Relaxed structures: Sc2VAlO6

In Sc2VAlO6, one Al atom in 4 was replaced by Si, Zn or Ge. All runs used one cell of 40 atoms, in which the atoms and the lattice relaxed.

Sc2VAlO6 (R3), spin-polarized, relaxed in HSEsol:
{"group": "R3", "cell": {"a": 5.088, "c": 13.469}, "sites": [["Al", "3a", 0, 0, 0.7891], ["O", "9b", 0.0098, 0.3829, 0.0546], ["O", "9b", 0.0274, 0.6371, 0.5507], ["Sc", "3a", 0, 0, 0.0002], ["Sc", "3a", 0, 0, 0.5016], ["V", "3a", 0, 0, 0.2888]]}

Si substituting for Al in Sc2VAlO6 (R3), 1 in 4, spin-polarized, relaxed in r2SCAN:
{"group": "R3", "cell": {"a": 10.251, "c": 13.535}, "sites": [["Al", "9b", 0.1663, 0.3335, 0.1226], ["O", "9b", 0.0182, 0.8605, 0.7253], ["O", "9b", 0.0253, 0.355, 0.7199], ["O", "9b", 0.0277, 0.1809, 0.2167], ["O", "9b", 0.0287, 0.6814, 0.218], ["O", "9b", 0.145, 0.0118, 0.8794], ["O", "9b", 0.1454, 0.6708, 0.7211], ["O", "9b", 0.1511, 0.4709, 0.2169], ["O", "9b", 0.1631, 0.1432, 0.3888], ["Sc", "3a", 0, 0, 0.0016], ["Sc", "3a", 0, 0, 0.502], ["Sc", "9b", 0.0008, 0.5, 0.0009], ["Sc", "9b", 0.1666, 0.8327, 0.834], ["Si", "3a", 0, 0, 0.792], ["V", "3a", 0, 0, 0.2893], ["V", "9b", 0.0011, 0.5011, 0.2889]]}

Si substituting for Al in Sc2VAlO6 (R3), 1 in 4, spin-polarized, relaxed in PBEsol:
{"group": "R3", "cell": {"a": 10.214, "c": 13.449}, "sites": [["Al", "9b", 0.0002, 0.4997, 0.7891], ["O", "9b", 0.0204, 0.8611, 0.7247], ["O", "9b", 0.0256, 0.3549, 0.7196], ["O", "9b", 0.0279, 0.1798, 0.2171], ["O", "9b", 0.0286, 0.6803, 0.2179], ["O", "9b", 0.1455, 0.6716, 0.7207], ["O", "9b", 0.147, 0.0144, 0.8798], ["O", "9b", 0.1503, 0.471, 0.217], ["O", "9b", 0.1631, 0.1429, 0.388], ["Sc", "3a", 0, 0, 0.0023], ["Sc", "3a", 0, 0, 0.5008], ["Sc", "9b", 0.0005, 0.5004, 0.0005], ["Sc", "9b", 0.1669, 0.3339, 0.8346], ["Si", "3a", 0, 0, 0.7919], ["V", "3a", 0, 0, 0.2909], ["V", "9b", 0.0013, 0.501, 0.2897]]}

Si substituting for Al in Sc2VAlO6 (R3), 1 in 4, spin-polarized, relaxed in r2SCAN+rVV10:
{"group": "R3", "cell": {"a": 10.236, "c": 13.478}, "sites": [["Al", "9b", 0.1663, 0.3335, 0.1225], ["O", "9b", 0.0185, 0.8607, 0.7249], ["O", "9b", 0.0255, 0.3553, 0.7198], ["O", "9b", 0.0279, 0.1809, 0.2165], ["O", "9b", 0.0289, 0.6814, 0.2179], ["O", "9b", 0.1451, 0.6708, 0.7209], ["O", "9b", 0.1452, 0.0121, 0.8793], ["O", "9b", 0.1508, 0.4707, 0.2167], ["O", "9b", 0.1631, 0.143, 0.3887], ["Sc", "3a", 0, 0, 0.0021], ["Sc", "3a", 0, 0, 0.5026], ["Sc", "9b", 0.0009, 0.5, 0.0013], ["Sc", "9b", 0.1666, 0.8328, 0.8345], ["Si", "3a", 0, 0, 0.7919], ["V", "3a", 0, 0, 0.2893], ["V", "9b", 0.0011, 0.5011, 0.2888]]}

Si substituting for Al in Sc2VAlO6 (R3), 1 in 4, spin-polarized, relaxed in HSE06:
{"group": "R3", "cell": {"a": 10.235, "c": 13.554}, "sites": [["Al", "9b", 0.167, 0.8329, 0.1226], ["O", "9b", 0.0184, 0.8605, 0.7255], ["O", "9b", 0.0247, 0.3547, 0.7205], ["O", "9b", 0.0268, 0.1799, 0.2177], ["O", "9b", 0.0278, 0.682, 0.2182], ["O", "9b", 0.1447, 0.0113, 0.8795], ["O", "9b", 0.146, 0.6709, 0.7214], ["O", "9b", 0.1525, 0.4708, 0.2169], ["O", "9b", 0.1616, 0.1433, 0.3887], ["Sc", "3a", 0, 0, 0.0011], ["Sc", "3a", 0, 0, 0.5018], ["Sc", "9b", 0.166, 0.3336, 0.3333], ["Sc", "9b", 0.1667, 0.8326, 0.833], ["Si", "3a", 0, 0, 0.7925], ["V", "3a", 0, 0, 0.2891], ["V", "9b", 0.0008, 0.5005, 0.2886]]}

Si substituting for Al in Sc2VAlO6 (R3), 1 in 4, spin-polarized, relaxed in HSEsol:
{"group": "R3", "cell": {"a": 10.169, "c": 13.421}, "sites": [["Al", "9b", 0.1669, 0.8329, 0.1226], ["O", "9b", 0.0194, 0.8609, 0.725], ["O", "9b", 0.0252, 0.355, 0.7202], ["O", "9b", 0.0273, 0.1798, 0.2175], ["O", "9b", 0.028, 0.6818, 0.2181], ["O", "9b", 0.1452, 0.0122, 0.8794], ["O", "9b", 0.1457, 0.6713, 0.7211], ["O", "9b", 0.1519, 0.4703, 0.2169], ["O", "9b", 0.1612, 0.1426, 0.3886], ["Sc", "3a", 0, 0, 0.0015], ["Sc", "3a", 0, 0, 0.5027], ["Sc", "9b", 0.1662, 0.3335, 0.3338], ["Sc", "9b", 0.1668, 0.8328, 0.8336], ["Si", "3a", 0, 0, 0.7923], ["V", "3a", 0, 0, 0.2893], ["V", "9b", 0.0009, 0.5006, 0.2888]]}

Zn substituting for Al in Sc2VAlO6 (R3), 1 in 4, spin-polarized, relaxed in r2SCAN:
{"group": "R3", "cell": {"a": 10.287, "c": 13.675}, "sites": [["Al", "9b", 0, 0.4992, 0.7882], ["O", "9b", 0.0213, 0.3487, 0.7243], ["O", "9b", 0.0273, 0.8406, 0.7181], ["O", "9b", 0.0284, 0.1806, 0.217], ["O", "9b", 0.0292, 0.68, 0.216], ["O", "9b", 0.1477, 0.6682, 0.7217], ["O", "9b", 0.1532, 0.4743, 0.2188], ["O", "9b", 0.1627, 0.1405, 0.387], ["O", "9b", 0.163, 0.0152, 0.893], ["Sc", "3a", 0, 0, 0.4992], ["Sc", "3a", 0, 0, 0.9993], ["Sc", "9b", 0.0031, 0.5011, 0.999], ["Sc", "9b", 0.166, 0.8321, 0.8333], ["V", "3a", 0, 0, 0.2873], ["V", "9b", 0.0002, 0.5007, 0.2886], ["Zn", "3a", 0, 0, 0.7809]]}

Zn substituting for Al in Sc2VAlO6 (R3), 1 in 4, spin-polarized, relaxed in PBEsol:
{"group": "R3", "cell": {"a": 10.251, "c": 13.591}, "sites": [["Al", "9b", 0.0002, 0.4991, 0.7882], ["O", "9b", 0.0226, 0.349, 0.7237], ["O", "9b", 0.0268, 0.8403, 0.7178], ["O", "9b", 0.0284, 0.1796, 0.2171], ["O", "9b", 0.0292, 0.6788, 0.2164], ["O", "9b", 0.1479, 0.6691, 0.7212], ["O", "9b", 0.1522, 0.4741, 0.2188], ["O", "9b", 0.1626, 0.14, 0.3865], ["O", "9b", 0.1633, 0.0156, 0.8926], ["Sc", "3a", 0, 0, 0.4994], ["Sc", "3a", 0, 0, 0.999], ["Sc", "9b", 0.0032, 0.5008, 0.9989], ["Sc", "9b", 0.1657, 0.8319, 0.8336], ["V", "3a", 0, 0, 0.2891], ["V", "9b", 0.1663, 0.8327, 0.6231], ["Zn", "3a", 0, 0, 0.7806]]}

Zn substituting for Al in Sc2VAlO6 (R3), 1 in 4, spin-polarized, relaxed in r2SCAN+rVV10:
{"group": "R3", "cell": {"a": 10.269, "c": 13.616}, "sites": [["Al", "9b", 0.0002, 0.4993, 0.7881], ["O", "9b", 0.0213, 0.3489, 0.7243], ["O", "9b", 0.0271, 0.8407, 0.7182], ["O", "9b", 0.0284, 0.1804, 0.2167], ["O", "9b", 0.0297, 0.6805, 0.2157], ["O", "9b", 0.1474, 0.6684, 0.7213], ["O", "9b", 0.1529, 0.4743, 0.2188], ["O", "9b", 0.1627, 0.1401, 0.3868], ["O", "9b", 0.1628, 0.0155, 0.8928], ["Sc", "3a", 0, 0, 0.4996], ["Sc", "3a", 0, 0, 0.9996], ["Sc", "9b", 0.0032, 0.5013, 0.9995], ["Sc", "9b", 0.1656, 0.8321, 0.8338], ["V", "3a", 0, 0, 0.287], ["V", "9b", 0.0004, 0.5006, 0.2887], ["Zn", "3a", 0, 0, 0.7814]]}

Zn substituting for Al in Sc2VAlO6 (R3), 1 in 4, spin-polarized, relaxed in HSEsol:
{"group": "R3", "cell": {"a": 10.203, "c": 13.55}, "sites": [["Al", "9b", 0.0001, 0.4992, 0.7882], ["O", "9b", 0.0219, 0.3484, 0.7241], ["O", "9b", 0.0277, 0.8405, 0.718], ["O", "9b", 0.0287, 0.1808, 0.2169], ["O", "9b", 0.0294, 0.6799, 0.2161], ["O", "9b", 0.1479, 0.6694, 0.7214], ["O", "9b", 0.1529, 0.4744, 0.2191], ["O", "9b", 0.162, 0.14, 0.3869], ["O", "9b", 0.1627, 0.0147, 0.8934], ["Sc", "3a", 0, 0, 0.4992], ["Sc", "3a", 0, 0, 0.9991], ["Sc", "9b", 0.0028, 0.5013, 0.9987], ["Sc", "9b", 0.1661, 0.8322, 0.8333], ["V", "3a", 0, 0, 0.2875], ["V", "9b", 0.1662, 0.8326, 0.6223], ["Zn", "3a", 0, 0, 0.7811]]}

Ge substituting for Al in Sc2VAlO6 (R3), 1 in 4, spin-polarized, relaxed in r2SCAN:
{"group": "R3", "cell": {"a": 10.288, "c": 13.626}, "sites": [["Al", "9b", 0.1654, 0.3334, 0.1222], ["Ge", "3a", 0, 0, 0.7907], ["O", "9b", 0.0172, 0.851, 0.7234], ["O", "9b", 0.0253, 0.3533, 0.7205], ["O", "9b", 0.0289, 0.6811, 0.2182], ["O", "9b", 0.0289, 0.1821, 0.2156], ["O", "9b", 0.1461, 0.6706, 0.7213], ["O", "9b", 0.1481, 0.0079, 0.8836], ["O", "9b", 0.1513, 0.4723, 0.2174], ["O", "9b", 0.1645, 0.1425, 0.3888], ["Sc", "3a", 0, 0, 0.0024], ["Sc", "3a", 0, 0, 0.5002], ["Sc", "9b", 0.0051, 0.5014, 0.9992], ["Sc", "9b", 0.1674, 0.83, 0.8338], ["V", "3a", 0, 0, 0.2899], ["V", "9b", 0.0014, 0.5017, 0.289]]}

Ge substituting for Al in Sc2VAlO6 (R3), 1 in 4, spin-polarized, relaxed in PBEsol:
{"group": "R3", "cell": {"a": 10.253, "c": 13.544}, "sites": [["Al", "9b", 0.1662, 0.3341, 0.122], ["Ge", "3a", 0, 0, 0.7905], ["O", "9b", 0.0199, 0.8511, 0.7226], ["O", "9b", 0.0249, 0.3529, 0.7207], ["O", "9b", 0.0288, 0.1798, 0.2164], ["O", "9b", 0.0289, 0.68, 0.2176], ["O", "9b", 0.1459, 0.6705, 0.7211], ["O", "9b", 0.1506, 0.0102, 0.8845], ["O", "9b", 0.1514, 0.472, 0.2174], ["O", "9b", 0.1632, 0.1418, 0.3875], ["Sc", "3a", 0, 0, 0.0033], ["Sc", "3a", 0, 0, 0.4999], ["Sc", "9b", 0.0041, 0.5009, 0.9986], ["Sc", "9b", 0.1676, 0.8296, 0.8341], ["V", "3a", 0, 0, 0.291], ["V", "9b", 0.001, 0.5008, 0.29]]}

Ge substituting for Al in Sc2VAlO6 (R3), 1 in 4, spin-polarized, relaxed in r2SCAN+rVV10:
{"group": "R3", "cell": {"a": 10.272, "c": 13.567}, "sites": [["Al", "9b", 0.001, 0.4985, 0.7888], ["Ge", "3a", 0, 0, 0.7901], ["O", "9b", 0.017, 0.8505, 0.7233], ["O", "9b", 0.0262, 0.3532, 0.7197], ["O", "9b", 0.029, 0.6804, 0.2189], ["O", "9b", 0.0298, 0.1845, 0.2147], ["O", "9b", 0.1464, 0.6714, 0.7212], ["O", "9b", 0.1486, 0.0088, 0.8837], ["O", "9b", 0.1502, 0.4731, 0.2175], ["O", "9b", 0.1671, 0.1432, 0.3895], ["Sc", "3a", 0, 0, 0.003], ["Sc", "3a", 0, 0, 0.4982], ["Sc", "9b", 0.0072, 0.5025, 0.9996], ["Sc", "9b", 0.1674, 0.8302, 0.8347], ["V", "3a", 0, 0, 0.2904], ["V", "9b", 0.0023, 0.5024, 0.2887]]}

Ge substituting for Al in Sc2VAlO6 (R3), 1 in 4, spin-polarized, relaxed in HSE06:
{"group": "R3", "cell": {"a": 10.274, "c": 13.658}, "sites": [["Al", "9b", 0.0013, 0.4986, 0.7889], ["Ge", "3a", 0, 0, 0.7899], ["O", "9b", 0.0177, 0.8507, 0.7238], ["O", "9b", 0.0255, 0.352, 0.7195], ["O", "9b", 0.0268, 0.6795, 0.2202], ["O", "9b", 0.0306, 0.188, 0.2141], ["O", "9b", 0.1482, 0.6731, 0.7217], ["O", "9b", 0.1488, 0.0093, 0.8837], ["O", "9b", 0.1518, 0.4751, 0.2185], ["O", "9b", 0.1682, 0.1456, 0.391], ["Sc", "3a", 0, 0, 0.002], ["Sc", "3a", 0, 0, 0.4958], ["Sc", "9b", 0.0077, 0.5032, 0.998], ["Sc", "9b", 0.1682, 0.8306, 0.8338], ["V", "3a", 0, 0, 0.2901], ["V", "9b", 0.0027, 0.502, 0.2882]]}

Ge substituting for Al in Sc2VAlO6 (R3), 1 in 4, spin-polarized, relaxed in HSEsol:
{"group": "R3", "cell": {"a": 10.208, "c": 13.52}, "sites": [["Al", "9b", 0.0011, 0.4986, 0.7889], ["Ge", "3a", 0, 0, 0.7898], ["O", "9b", 0.0179, 0.8507, 0.7235], ["O", "9b", 0.0264, 0.3524, 0.7192], ["O", "9b", 0.0276, 0.6796, 0.2198], ["O", "9b", 0.0305, 0.1872, 0.2143], ["O", "9b", 0.1477, 0.6732, 0.7213], ["O", "9b", 0.1489, 0.0099, 0.8836], ["O", "9b", 0.151, 0.4744, 0.2184], ["O", "9b", 0.1679, 0.1446, 0.3905], ["Sc", "3a", 0, 0, 0.0024], ["Sc", "3a", 0, 0, 0.4962], ["Sc", "9b", 0.008, 0.5032, 0.9985], ["Sc", "9b", 0.1681, 0.8306, 0.8344], ["V", "3a", 0, 0, 0.2902], ["V", "9b", 0.0028, 0.5023, 0.2887]]}
